Relaxed structures: PtTe2

The outermost plane of Te on both faces of a (10-10) film of PtTe2 was replaced by S or Se. The film has 12 atoms in its cell. They relaxed, at the in-plane lattice that an earlier step gave it.

A (10-10) film of PtTe2, about 14 Å thick, relaxed in PBE (GPAW):
12
Lattice="4.0816 0 0 0 5.3345 0 0 0 25.8615" pbc="T T F"
Te 0 1.654 6.577
Pt 2.041 0.324 7.648
Te 0 4.18 8.574
Te 2.041 1.552 10.097
Pt 0 0.139 11.137
Te 2.041 4.025 12.157
Te 0 1.309 13.705
Pt 2.041 5.195 14.725
Te 0 3.782 15.764
Te 2.041 1.155 17.287
Pt 0 5.011 18.213
Te 2.041 3.68 19.285

A (10-10) film of PtTe2, about 14 Å thick, with S for the outermost Te, relaxed in PBE (GPAW):
12
Lattice="4.0816 0 0 0 5.3345 0 0 0 25.7029" pbc="T T F"
S 0 1.402 6.901
Pt 2.041 0.287 7.681
Te 0 4.145 8.567
Te 2.041 1.534 10.036
Pt 0 0.11 11.055
Te 2.041 4.016 12.133
Te 0 1.318 13.57
Pt 2.041 5.224 14.648
Te 0 3.8 15.667
Te 2.041 1.189 17.136
Pt 0 5.047 18.022
S 2.041 3.933 18.802

A (10-10) film of PtTe2, about 14 Å thick, with Se for the outermost Te, relaxed in PBE (GPAW):
12
Lattice="4.0816 0 0 0 5.3345 0 0 0 25.7029" pbc="T T F"
Se 0 1.548 6.72
Pt 2.041 0.313 7.634
Te 0 4.175 8.532
Te 2.041 1.542 10.022
Pt 0 0.132 11.058
Te 2.041 4.026 12.103
Te 0 1.309 13.599
Pt 2.041 5.202 14.645
Te 0 3.792 15.681
Te 2.041 1.159 17.171
Pt 0 5.021 18.069
Se 2.041 3.787 18.983
